Relaxed structures: ZrTiS4

One point defect at a time was put into ZrTiS4: S vacancy (next to 3 Zr); Zr vacancy. The perfect cell has 24 atoms. Its lattice was held, and the atoms relaxed.

A neutral S vacancy (next to 3 Zr) in ZrTiS4 (P-3m1), 24-atom cell, spin-polarized, relaxed in PBE+D3(BJ) (GPAW):
{"group": "P3m1", "cell": {"a": 7.017, "c": 11.191}, "sites": [["S", "1b", "1/3", "2/3", 0.8768], ["S", "1c", "2/3", "1/3", 0.1212], ["S", "1c", "2/3", "1/3", 0.6372], ["S", "3d", 0.1678, 0.3357, 0.1233], ["S", "3d", 0.1681, 0.3362, 0.6339], ["S", "3d", 0.3316, 0.1658, 0.8778], ["S", "3d", 0.3362, 0.1681, 0.3638], ["Ti", "1a", 0, 0, 0.002], ["Ti", "3d", 0, 0.5, 0.9993], ["Zr", "1a", 0, 0, 0.5003], ["Zr", "3d", 0.5028, 0.0056, 0.5011]]}

A neutral Zr vacancy in ZrTiS4 (P-3m1), 24-atom cell, spin-polarized, relaxed in PBE+D3(BJ) (GPAW):
{"group": "P-3m1", "cell": {"a": 7.017, "c": 11.191}, "sites": [["S", "2d", "1/3", "2/3", 0.3626], ["S", "2d", "1/3", "2/3", 0.8762], ["S", "6i", 0.1646, 0.3292, 0.632], ["S", "6i", 0.1668, 0.3336, 0.1219], ["Ti", "1a", 0, 0, 0], ["Ti", "3e", 0, 0.5, 0], ["Zr", "3f", 0, 0.5, 0.5]]}
